Relaxed structures: PbGeO3

In PbGeO3, every Ge atom was replaced by Si or Ti. Each began in the structure of PbGeO3, and the atoms and the lattice relaxed within its symmetry.

PbGeO3 (Pm-3m), relaxed in LDA (VASP):
{"group": "Pm-3m", "cell": {"a": 3.808}, "sites": [["Ge", "1b", 0.5, 0.5, 0.5], ["O", "3c", 0, 0.5, 0.5], ["Pb", "1a", 0, 0, 0]]}

PbGeO3 (Pm-3m), relaxed in PBE (GPAW):
{"group": "Pm-3m", "cell": {"a": 3.894}, "sites": [["Ge", "1b", 0.5, 0.5, 0.5], ["O", "3c", 0, 0.5, 0.5], ["Pb", "1a", 0, 0, 0]]}

PbGeO3 (Pm-3m), relaxed in r2SCAN (VASP):
{"group": "Pm-3m", "cell": {"a": 3.834}, "sites": [["Ge", "1b", 0.5, 0.5, 0.5], ["O", "3c", 0, 0.5, 0.5], ["Pb", "1a", 0, 0, 0]]}

PbGeO3 (Pm-3m), relaxed in vdW-DF2 (SIESTA):
{"group": "Pm-3m", "cell": {"a": 4.029}, "sites": [["Ge", "1b", 0.5, 0.5, 0.5], ["O", "3c", 0, 0.5, 0.5], ["Pb", "1a", 0, 0, 0]]}

PbSiO3 (Pm-3m), relaxed in LDA (VASP):
{"group": "Pm-3m", "cell": {"a": 3.68}, "sites": [["O", "3c", 0, 0.5, 0.5], ["Pb", "1a", 0, 0, 0], ["Si", "1b", 0.5, 0.5, 0.5]]}

PbSiO3 (Pm-3m), relaxed in r2SCAN (VASP):
{"group": "Pm-3m", "cell": {"a": 3.697}, "sites": [["O", "3c", 0, 0.5, 0.5], ["Pb", "1a", 0, 0, 0], ["Si", "1b", 0.5, 0.5, 0.5]]}

PbSiO3 (Pm-3m), relaxed in vdW-DF2 (SIESTA):
{"group": "Pm-3m", "cell": {"a": 3.835}, "sites": [["O", "3c", 0, 0.5, 0.5], ["Pb", "1a", 0, 0, 0], ["Si", "1b", 0.5, 0.5, 0.5]]}

PbTiO3 (Pm-3m), unstable to distortion according to a learned potential, relaxed in vdW-DF2 (SIESTA):
{"group": "Pm-3m", "cell": {"a": 4.04}, "sites": [["O", "3c", 0, 0.5, 0.5], ["Pb", "1a", 0, 0, 0], ["Ti", "1b", 0.5, 0.5, 0.5]]}

PbSiO3 (Pm-3m), held on the lattice of PbGeO3, relaxed in LDA (VASP):
{"group": "Pm-3m", "cell": {"a": 3.808}, "sites": [["O", "3c", 0, 0.5, 0.5], ["Pb", "1a", 0, 0, 0], ["Si", "1b", 0.5, 0.5, 0.5]]}

PbSiO3 (Pm-3m), held on the lattice of PbGeO3, relaxed in r2SCAN (VASP):
{"group": "Pm-3m", "cell": {"a": 3.834}, "sites": [["O", "3c", 0, 0.5, 0.5], ["Pb", "1a", 0, 0, 0], ["Si", "1b", 0.5, 0.5, 0.5]]}

PbSiO3 (Pm-3m), held on the lattice of PbGeO3, relaxed in vdW-DF2 (SIESTA):
{"group": "Pm-3m", "cell": {"a": 4.029}, "sites": [["O", "3c", 0, 0.5, 0.5], ["Pb", "1a", 0, 0, 0], ["Si", "1b", 0.5, 0.5, 0.5]]}
